Relaxed structures: MgZrSb

Films of MgZrSb were cut with (001) or (100) faces. Each has the bulk's composition, and bare surfaces. Indices refer to the conventional cell of the ordered crystal (P4/nmm). The in-plane lattice was held at the bulk's, and all atoms relaxed.

MgZrSb (P4/nmm), relaxed in PBEsol (our DFT code):
{"group": "P4/nmm", "origin": 2, "cell": {"a": 4.306, "c": 7.344}, "sites": [["Mg", "2c", 0.25, 0.25, 0.6769], ["Sb", "2c", 0.25, 0.25, 0.2865], ["Zr", "2a", 0.25, 0.75, 0]]}

MgZrSb (P4/nmm), relaxed in SOGGA (VASP):
{"group": "P4/nmm", "origin": 2, "cell": {"a": 4.295, "c": 7.334}, "sites": [["Mg", "2c", 0.25, 0.25, 0.677], ["Sb", "2c", 0.25, 0.25, 0.2867], ["Zr", "2a", 0.25, 0.75, 0]]}

MgZrSb (P4/nmm), relaxed in r2SCAN+rVV10 (our DFT code):
{"group": "P4/nmm", "origin": 2, "cell": {"a": 4.322, "c": 7.4}, "sites": [["Mg", "2c", 0.25, 0.25, 0.6757], ["Sb", "2c", 0.25, 0.25, 0.288], ["Zr", "2a", 0.25, 0.75, 0]]}

The (001) surface of MgZrSb (P4/nmm), 14.7 Å film, relaxed in r2SCAN (our DFT code):
12
Lattice="4.339 0 0 0 4.339 0 0 0 25.0768" pbc="T T F"
Mg 0 2.169 6.542
Sb 2.169 0 6.593
Zr 0 0 8.833
Zr 2.169 2.169 8.833
Sb 0 2.169 10.969
Mg 2.169 0 11.225
Mg 0 2.169 13.852
Sb 2.169 0 14.108
Zr 0 0 16.243
Zr 2.169 2.169 16.243
Mg 2.169 0 18.534
Sb 0 2.169 18.484

The (001) surface of MgZrSb (P4/nmm), 14.7 Å film, relaxed in PBEsol (our DFT code):
12
Lattice="4.3059 0 0 0 4.3059 0 0 0 25.0768" pbc="T T F"
Mg 0 2.153 6.601
Sb 2.153 0 6.663
Zr 0 0 8.871
Zr 2.153 2.153 8.871
Sb 0 2.153 10.978
Mg 2.153 0 11.231
Mg 0 2.153 13.846
Sb 2.153 0 14.099
Zr 0 0 16.206
Zr 2.153 2.153 16.206
Sb 0 2.153 18.413
Mg 2.153 0 18.475

The (001) surface of MgZrSb (P4/nmm), 14.7 Å film, relaxed in SOGGA (VASP):
12
Lattice="4.2953 0 0 0 4.2953 0 0 0 25.0768" pbc="T T F"
Mg 0 2.148 6.606
Sb 2.148 0 6.671
Zr 0 0 8.875
Zr 2.148 2.148 8.875
Sb 0 2.148 10.981
Mg 2.148 0 11.232
Mg 0 2.148 13.845
Sb 2.148 0 14.096
Zr 0 0 16.201
Zr 2.148 2.148 16.201
Sb 0 2.148 18.406
Mg 2.148 0 18.471

The (001) surface of MgZrSb (P4/nmm), 14.7 Å film, relaxed in r2SCAN+rVV10 (our DFT code):
12
Lattice="4.3217 0 0 0 4.3217 0 0 0 25.0768" pbc="T T F"
Mg 0 2.161 6.541
Sb 2.161 0 6.605
Zr 0 0 8.841
Zr 2.161 2.161 8.841
Sb 0 2.161 10.976
Mg 2.161 0 11.23
Mg 0 2.161 13.846
Sb 2.161 0 14.101
Zr 0 0 16.236
Zr 2.161 2.161 16.236
Mg 2.161 0 18.536
Sb 0 2.161 18.472

The (100) surface of MgZrSb (P4/nmm), 10.8 Å film, relaxed in r2SCAN (our DFT code):
15
Lattice="4.339 0 0 0 7.4164 0 0 0 21.6181" pbc="T T F"
Sb 0 2.009 6.309
Zr 2.169 0.069 6.495
Mg 0 4.935 6.572
Mg 2.169 2.425 8.541
Sb 2.169 5.325 8.633
Zr 0 0.03 8.657
Zr 2.169 0.028 10.809
Sb 0 2.161 10.809
Mg 0 5.038 10.809
Zr 0 0.03 12.961
Sb 2.169 5.325 12.985
Mg 2.169 2.425 13.077
Mg 0 4.935 15.046
Zr 2.169 0.069 15.123
Sb 0 2.009 15.309

The (100) surface of MgZrSb (P4/nmm), 10.8 Å film, relaxed in PBEsol (our DFT code):
15
Lattice="4.3059 0 0 0 7.3437 0 0 0 21.6181" pbc="T T F"
Sb 0 1.97 6.339
Zr 2.153 0.058 6.54
Mg 0 4.909 6.559
Mg 2.153 2.4 8.556
Zr 0 0.025 8.684
Sb 2.153 5.278 8.654
Zr 2.153 0.033 10.809
Sb 0 2.141 10.809
Mg 0 4.998 10.809
Zr 0 0.025 12.934
Sb 2.153 5.278 12.964
Mg 2.153 2.4 13.062
Zr 2.153 0.058 15.078
Mg 0 4.909 15.059
Sb 0 1.97 15.279

The (100) surface of MgZrSb (P4/nmm), 10.8 Å film, relaxed in SOGGA (VASP):
15
Lattice="4.2953 0 0 0 7.3345 0 0 0 21.6181" pbc="T T F"
Sb 0 1.969 6.347
Zr 2.148 0.051 6.542
Mg 0 4.898 6.583
Mg 2.148 2.395 8.559
Zr 0 0.028 8.686
Sb 2.148 5.274 8.665
Zr 2.148 0.038 10.809
Sb 0 2.142 10.809
Mg 0 4.996 10.809
Zr 0 0.028 12.932
Sb 2.148 5.274 12.953
Mg 2.148 2.395 13.059
Mg 0 4.898 15.035
Zr 2.148 0.051 15.076
Sb 0 1.969 15.271

The (100) surface of MgZrSb (P4/nmm), 10.8 Å film, relaxed in r2SCAN+rVV10 (our DFT code):
15
Lattice="4.3217 0 0 0 7.4007 0 0 0 21.6181" pbc="T T F"
Sb 0 2.009 6.325
Zr 2.161 0.067 6.501
Mg 0 4.926 6.574
Mg 2.161 2.421 8.549
Sb 2.161 5.31 8.64
Zr 0 0.029 8.663
Zr 2.161 0.027 10.809
Sb 0 2.159 10.809
Mg 0 5.025 10.809
Zr 0 0.029 12.955
Sb 2.161 5.31 12.978
Mg 2.161 2.421 13.069
Mg 0 4.926 15.044
Zr 2.161 0.067 15.117
Sb 0 2.009 15.293
